Relaxed structures: MoB2

One point defect at a time was put into MoB2: B vacancy; Mo vacancy; C interstitial. The perfect cell has 24 atoms. Its lattice was held, and the atoms relaxed.

A neutral B vacancy in MoB2 (P6/mmm), 24-atom cell, relaxed in r2SCAN (VASP):
{"group": "P-6m2", "cell": {"a": 6.04, "c": 6.654}, "sites": [["B", "1b", 0, 0, 0.5], ["B", "1c", "1/3", "2/3", 0], ["B", "1d", "1/3", "2/3", 0.5], ["B", "3j", 0.3297, 0.1649, 0], ["B", "3j", 0.5019, 0.0039, 0], ["B", "3k", 0.0013, 0.5006, 0.5], ["B", "3k", 0.3307, 0.1653, 0.5], ["Mo", "2i", "2/3", "1/3", 0.2586], ["Mo", "6n", 0.162, 0.3239, 0.2371]]}

A neutral B vacancy in MoB2 (P6/mmm), 24-atom cell, relaxed in PBEsol (Quantum ESPRESSO):
{"group": "P-6m2", "cell": {"a": 6.037, "c": 6.549}, "sites": [["B", "1b", 0, 0, 0.5], ["B", "1c", "1/3", "2/3", 0], ["B", "1d", "1/3", "2/3", 0.5], ["B", "3j", 0.328, 0.164, 0], ["B", "3j", 0.5017, 0.0035, 0], ["B", "3k", 0.0005, 0.5002, 0.5], ["B", "3k", 0.3309, 0.1655, 0.5], ["Mo", "2i", "2/3", "1/3", 0.257], ["Mo", "6n", 0.1632, 0.3264, 0.2403]]}

A neutral Mo vacancy in MoB2 (P6/mmm), 24-atom cell, relaxed in r2SCAN (VASP):
{"group": "P6/mmm", "cell": {"a": 6.04, "c": 6.654}, "sites": [["B", "4h", "1/3", "2/3", 0.2504], ["B", "12o", 0.1647, 0.3293, 0.2437], ["Mo", "1b", 0, 0, 0.5], ["Mo", "3f", 0, 0.5, 0], ["Mo", "3g", 0, 0.5, 0.5]]}

A neutral Mo vacancy in MoB2 (P6/mmm), 24-atom cell, relaxed in PBEsol (Quantum ESPRESSO):
{"group": "P6/mmm", "cell": {"a": 6.037, "c": 6.549}, "sites": [["B", "4h", "1/3", "2/3", 0.2503], ["B", "12o", 0.1646, 0.3293, 0.2435], ["Mo", "1b", 0, 0, 0.5], ["Mo", "3f", 0, 0.5, 0], ["Mo", "3g", 0, 0.5, 0.5]]}

A neutral C interstitial in MoB2 (P6/mmm), 24-atom cell, relaxed in r2SCAN (VASP):
25
Lattice="6.0397 0 0 -3.0198 5.2305 0 0 0 6.6536" pbc="T T T"
Mo 4.327 2.481 0.135
Mo 2.778 5.074 0.121
B 1.37 0.774 1.294
B -0.098 1.724 1.512
B -1.562 4.258 1.512
B -0.021 3.458 1.639
B 4.463 0.824 1.704
B 2.96 3.428 1.704
B 1.459 4.312 1.731
B 2.913 1.665 1.757
C 1.861 1.057 2.693
Mo 0.175 0.084 3.321
Mo -1.32 2.708 3.282
Mo 3.384 0.034 3.534
Mo 1.736 2.889 3.534
B 4.627 0.916 5.047
B 0.053 1.76 4.994
B 0.046 3.497 5.006
B 3.121 3.524 5.047
B -1.455 4.372 4.994
B 1.552 0.879 5.057
B 3.088 1.766 5.051
B 1.616 4.403 5.121
Mo 1.403 2.595 6.591
Mo -0.056 5.123 6.591

A neutral C interstitial in MoB2 (P6/mmm), 24-atom cell, relaxed in PBEsol (Quantum ESPRESSO):
25
Lattice="6.0373 0 0 -3.0187 5.2285 0 0 0 6.5491" pbc="T T T"
Mo 4.366 2.504 0.106
Mo 2.804 5.088 0.1
B 1.38 0.78 1.258
B -0.085 1.732 1.502
B -1.547 4.264 1.502
B -0.003 3.467 1.634
B 4.465 0.836 1.67
B 2.907 1.662 1.738
B 2.971 3.424 1.67
B 1.478 4.322 1.701
C 1.84 1.045 2.671
Mo -1.347 2.691 3.247
Mo 0.152 0.071 3.262
Mo 3.358 0.007 3.471
Mo 1.7 2.88 3.471
B 0.046 1.752 4.926
B 0.032 3.487 4.943
B -1.464 4.367 4.926
B 1.546 0.876 4.971
B 4.617 0.907 4.959
B 3.083 1.763 4.962
B 3.108 3.52 4.959
B 1.605 4.396 5.034
Mo 1.427 2.602 6.494
Mo -0.037 5.138 6.494
